Relaxed structures: Co3Ga2Al2

Films of Co3Ga2Al2 were cut with (0001) or (10-11) faces. Each has the bulk's composition, and bare surfaces. Indices refer to the conventional cell of the ordered crystal (R-3m). The in-plane lattice was held at the bulk's, and all atoms relaxed.

The (0001) surface of Co3Ga2Al2 (R-3m), 12.8 Å film, relaxed in PBEsol:
14
Lattice="3.9931 0 0 -1.9966 3.4582 0 0 0 24.3216" pbc="T T F"
Ga 0 2.305 6.541
Co 0 0 7.398
Al 1.997 1.153 8.027
Co 0 2.305 9.015
Al 0 0 9.808
Co 1.997 1.153 10.468
Ga 0 2.305 11.442
Ga 1.997 1.153 12.879
Co 0 2.305 13.854
Al 0 0 14.514
Co 1.997 1.153 15.306
Al 0 2.305 16.294
Co 0 0 16.923
Ga 1.997 1.153 17.78

The (10-11) surface of Co3Ga2Al2 (R-3m), 10.2 Å film, spin-polarized, relaxed in PBEsol:
21
Lattice="3.9931 0 0 -1.9966 6.5038 0 0 0 22.3885" pbc="T T F"
Al 0 1.145 6.597
Co 1.997 5.38 7.028
Ga 1.997 3.018 7.442
Co 1.997 0.585 7.757
Ga 0 4.715 8.189
Co 0 2.321 8.632
Al 1.997 6.44 9.118
Al 1.997 1.862 9.891
Co 0 6.016 10.354
Ga 0 3.649 10.724
Co 0 1.226 11.194
Ga 1.997 5.307 11.664
Co 1.997 2.94 12.034
Al 1.997 0.59 12.498
Al 0 2.515 13.271
Co 0 0.131 13.757
Ga 1.997 4.241 14.2
Co 1.997 1.866 14.631
Ga 0 5.937 14.947
Co 0 3.575 15.361
Al 0 1.307 15.792
